Relaxed structures: Au3Cu

In Au3Cu, every Cu atom was replaced by Li, Pd or Ag. Each began in the structure of Au3Cu, and the atoms and the lattice relaxed within its symmetry.

Au3Cu (Pm-3m), relaxed in PBEsol (GPAW):
{"group": "Pm-3m", "cell": {"a": 3.996}, "sites": [["Au", "3c", 0, 0.5, 0.5], ["Cu", "1a", 0, 0, 0]]}

Au3Cu (Pm-3m), relaxed in optB88-vdW (VASP):
{"group": "Pm-3m", "cell": {"a": 4.048}, "sites": [["Au", "3c", 0, 0.5, 0.5], ["Cu", "1a", 0, 0, 0]]}

Au3Cu (Pm-3m), relaxed in r2SCAN (GPAW):
{"group": "Pm-3m", "cell": {"a": 4.031}, "sites": [["Au", "3c", 0, 0.5, 0.5], ["Cu", "1a", 0, 0, 0]]}

Au3Li (Pm-3m), relaxed in PBEsol (GPAW):
{"group": "Pm-3m", "cell": {"a": 4.009}, "sites": [["Au", "3c", 0, 0.5, 0.5], ["Li", "1a", 0, 0, 0]]}

Au3Li (Pm-3m), relaxed in r2SCAN (GPAW):
{"group": "Pm-3m", "cell": {"a": 4.048}, "sites": [["Au", "3c", 0, 0.5, 0.5], ["Li", "1a", 0, 0, 0]]}

Au3Pd (Pm-3m), relaxed in PBEsol (GPAW):
{"group": "Pm-3m", "cell": {"a": 4.048}, "sites": [["Au", "3c", 0, 0.5, 0.5], ["Pd", "1a", 0, 0, 0]]}

Au3Pd (Pm-3m), relaxed in r2SCAN (GPAW):
{"group": "Pm-3m", "cell": {"a": 4.09}, "sites": [["Au", "3c", 0, 0.5, 0.5], ["Pd", "1a", 0, 0, 0]]}

Au3Ag (Pm-3m), relaxed in PBEsol (GPAW):
{"group": "Pm-3m", "cell": {"a": 4.088}, "sites": [["Ag", "1a", 0, 0, 0], ["Au", "3c", 0, 0.5, 0.5]]}

Au3Ag (Pm-3m), relaxed in optB88-vdW (VASP):
{"group": "Pm-3m", "cell": {"a": 4.147}, "sites": [["Ag", "1a", 0, 0, 0], ["Au", "3c", 0, 0.5, 0.5]]}

Au3Ag (Pm-3m), relaxed in r2SCAN (GPAW):
{"group": "Pm-3m", "cell": {"a": 4.134}, "sites": [["Ag", "1a", 0, 0, 0], ["Au", "3c", 0, 0.5, 0.5]]}

Au3Pd (Pm-3m), held on the lattice of Au3Cu, relaxed in PBEsol (GPAW):
{"group": "Pm-3m", "cell": {"a": 3.996}, "sites": [["Au", "3c", 0, 0.5, 0.5], ["Pd", "1a", 0, 0, 0]]}

Au3Pd (Pm-3m), held on the lattice of Au3Cu, relaxed in r2SCAN (GPAW):
{"group": "Pm-3m", "cell": {"a": 4.031}, "sites": [["Au", "3c", 0, 0.5, 0.5], ["Pd", "1a", 0, 0, 0]]}
